Relaxed structures: Cd7SSe2Te4

Biaxial strain was applied to Cd7SSe2Te4 in the (001) plane. Positive strain is tensile. Indices refer to the conventional cell of the ordered crystal (Cm). The atoms and the rest of the lattice relaxed, so that the only stress is the imposed one.

Cd7SSe2Te4 (Cm), -1.6% biaxial strain in the (001) plane, relaxed in PBE (VASP):
{"group": "Cm", "cell": {"a": 31.866, "b": 4.456, "c": 6.507, "beta": 101.36}, "sites": [["Cd", "2a", 0.0699, 0.5, 0.5528], ["Cd", "2a", 0.1482, 0, 0.13], ["Cd", "2a", 0.22, 0.5, 0.7349], ["Cd", "2a", 0.2827, 0, 0.318], ["Cd", "2a", 0.3491, 0.5, 0.8323], ["Cd", "2a", 0.4301, 0, 0.414], ["Cd", "2a", 0.499, 0.5, 0.0129], ["S", "2a", 0.2828, 0.5, 0.5335], ["Se", "2a", 0.0001, 0.5, 0.2465], ["Se", "2a", 0.2194, 0, 0.9711], ["Te", "2a", 0.0717, 0, 0.8215], ["Te", "2a", 0.1473, 0.5, 0.3983], ["Te", "2a", 0.353, 0, 0.1059], ["Te", "2a", 0.4267, 0.5, 0.6782]]}

Cd7SSe2Te4 (Cm), -0.8% biaxial strain in the (001) plane, relaxed in PBE (VASP):
{"group": "Cm", "cell": {"a": 32.125, "b": 4.492, "c": 6.442, "beta": 101.35}, "sites": [["Cd", "2a", 0.0009, 0, 0.9868], ["Cd", "2a", 0.0698, 0.5, 0.5856], ["Cd", "2a", 0.1509, 0, 0.1677], ["Cd", "2a", 0.2172, 0.5, 0.6825], ["Cd", "2a", 0.2798, 0, 0.2655], ["Cd", "2a", 0.3517, 0.5, 0.8697], ["Cd", "2a", 0.4301, 0, 0.4469], ["S", "2a", 0.2172, 0, 0.467], ["Se", "2a", 0.2808, 0.5, 0.0295], ["Se", "2a", 0.5, 0, 0.7536], ["Te", "2a", 0.0734, 0, 0.3216], ["Te", "2a", 0.1469, 0.5, 0.8939], ["Te", "2a", 0.3529, 0, 0.6015], ["Te", "2a", 0.4283, 0.5, 0.1782]]}

Cd7SSe2Te4 (Cm), +0.8% biaxial strain in the (001) plane, relaxed in PBE (VASP):
{"group": "Cm", "cell": {"a": 32.607, "b": 4.564, "c": 6.307, "beta": 100.99}, "sites": [["Cd", "2a", 0.0699, 0.5, 0.5863], ["Cd", "2a", 0.1485, 0, 0.1658], ["Cd", "2a", 0.2205, 0.5, 0.707], ["Cd", "2a", 0.2827, 0, 0.2488], ["Cd", "2a", 0.3492, 0.5, 0.8659], ["Cd", "2a", 0.4304, 0, 0.446], ["Cd", "2a", 0.4992, 0.5, 0.9851], ["S", "2a", 0.2828, 0.5, 0.0333], ["Se", "2a", 0.2189, 0, 0.4682], ["Se", "2a", 0.4999, 0, 0.7536], ["Te", "2a", 0.0716, 0, 0.3208], ["Te", "2a", 0.1469, 0.5, 0.8948], ["Te", "2a", 0.3531, 0, 0.5998], ["Te", "2a", 0.4265, 0.5, 0.1745]]}

Cd7SSe2Te4 (Cm), +1.6% biaxial strain in the (001) plane, relaxed in PBE (VASP):
{"group": "Cm", "cell": {"a": 32.829, "b": 4.601, "c": 6.237, "beta": 100.61}, "sites": [["Cd", "2a", 0.0699, 0.5, 0.5859], ["Cd", "2a", 0.1486, 0, 0.1656], ["Cd", "2a", 0.2206, 0.5, 0.7078], ["Cd", "2a", 0.2827, 0, 0.2496], ["Cd", "2a", 0.3492, 0.5, 0.8661], ["Cd", "2a", 0.4305, 0, 0.4458], ["Cd", "2a", 0.4992, 0.5, 0.9846], ["S", "2a", 0.2828, 0.5, 0.0339], ["Se", "2a", 0.2187, 0, 0.4687], ["Se", "2a", 0.4998, 0, 0.7534], ["Te", "2a", 0.0716, 0, 0.3202], ["Te", "2a", 0.1468, 0.5, 0.8944], ["Te", "2a", 0.3531, 0, 0.5998], ["Te", "2a", 0.4264, 0.5, 0.1741]]}

Cd7SSe2Te4 (Cm), +1.6% biaxial strain in the (001) plane, other dimensions held, relaxed in PBE (VASP):
{"group": "Cm", "cell": {"a": 32.83, "b": 4.601, "c": 6.379, "beta": 100.87}, "sites": [["Cd", "2a", 0.0699, 0.5, 0.5853], ["Cd", "2a", 0.1485, 0, 0.165], ["Cd", "2a", 0.2205, 0.5, 0.7082], ["Cd", "2a", 0.2827, 0, 0.2504], ["Cd", "2a", 0.3493, 0.5, 0.8657], ["Cd", "2a", 0.4305, 0, 0.4454], ["Cd", "2a", 0.4992, 0.5, 0.985], ["S", "2a", 0.2829, 0.5, 0.0328], ["Se", "2a", 0.2187, 0, 0.468], ["Se", "2a", 0.4998, 0, 0.7532], ["Te", "2a", 0.0716, 0, 0.3209], ["Te", "2a", 0.1468, 0.5, 0.8949], ["Te", "2a", 0.3531, 0, 0.6002], ["Te", "2a", 0.4265, 0.5, 0.1749]]}
